Relaxed structures: Sc8Ge4N

In Sc8Ge4N at 5 GPa, every N atom was replaced by O, P or S. Each began in the structure of Sc8Ge4N, and the atoms and the lattice relaxed at 5 GPa within its symmetry.

Sc8Ge4N (R-3m), at 5 GPa, relaxed in PBEsol (VASP):
{"group": "R-3m", "cell": {"a": 6.436, "c": 19.772}, "sites": [["Ge", "3a", 0, 0, 0], ["Ge", "9e", 0, 0.5, 0], ["N", "3b", 0, 0, 0.5], ["Sc", "6c", 0, 0, 0.2329], ["Sc", "18h", 0.0094, 0.5047, 0.2293]]}

Sc8Ge4O (R-3m), at 5 GPa, relaxed in PBEsol (VASP):
{"group": "R-3m", "cell": {"a": 6.41, "c": 19.775}, "sites": [["Ge", "3a", 0, 0, 0], ["Ge", "9e", 0, 0.5, 0], ["O", "3b", 0, 0, 0.5], ["Sc", "6c", 0, 0, 0.2315], ["Sc", "18h", 0.0068, 0.5034, 0.2293]]}

Sc8Ge4P (R-3m), at 5 GPa, relaxed in PBEsol (VASP):
{"group": "R-3m", "cell": {"a": 6.792, "c": 19.471}, "sites": [["Ge", "3a", 0, 0, 0], ["Ge", "9e", 0, 0.5, 0], ["P", "3b", 0, 0, 0.5], ["Sc", "6c", 0, 0, 0.2357], ["Sc", "18h", 0.0107, 0.5053, 0.7609]]}

Sc8Ge4S (R-3m), at 5 GPa, relaxed in PBEsol (VASP):
{"group": "R-3m", "cell": {"a": 6.811, "c": 19.15}, "sites": [["Ge", "3a", 0, 0, 0], ["Ge", "9e", 0, 0.5, 0], ["S", "3b", 0, 0, 0.5], ["Sc", "6c", 0, 0, 0.2354], ["Sc", "18h", 0.0083, 0.5042, 0.7616]]}
